Relaxed structures: NbWS2Se2

The amount of Sb in NbWS2Se2 was varied, by putting it in place of one Se atom (next to 3 Nb) in cells of 24 and 12 atoms. In each cell the atoms and the lattice relaxed.

Sb substituting for Se (next to 3 Nb) in NbWS2Se2 (P3m1), 12.5% Sb, relaxed in PBE+D3(BJ) (VASP):
{"group": "P3m1", "cell": {"a": 6.492, "c": 12.672}, "sites": [["Nb", "1c", "2/3", "1/3", 0.2622], ["Nb", "3d", 0.1622, 0.3244, 0.2664], ["S", "1a", 0, 0, 0.3924], ["S", "1c", "2/3", "1/3", 0.8713], ["S", "3d", 0.0042, 0.5021, 0.3863], ["S", "3d", 0.1671, 0.3342, 0.8702], ["Sb", "1a", 0, 0, 0.0832], ["Se", "1c", "2/3", "1/3", 0.6144], ["Se", "3d", 0.1667, 0.3334, 0.6148], ["Se", "3d", 0.5015, 0.003, 0.1215], ["W", "1a", 0, 0, 0.7497], ["W", "3d", 0.5005, 0.001, 0.7498]]}

Sb substituting for Se (next to 3 Nb) in NbWS2Se2 (P3m1), 25% Sb, relaxed in PBE+D3(BJ) (VASP):
12
Lattice="-3.2481 0 0 1.624 2.8129 0 0 0 -25.4622" pbc="T T T"
S -1.624 0.938 -23.624
W 0 1.875 -22.095
Se -1.624 0.938 -20.383
S 0 1.875 -17.522
Nb -1.624 0.938 -15.959
Se 0 1.875 -14.196
S -1.624 0.938 -11.262
W 0 1.875 -9.735
Se -1.624 0.938 -8.027
S 0 1.875 -5.136
Nb -1.624 0.938 -3.586
Sb 0 1.875 -1.248
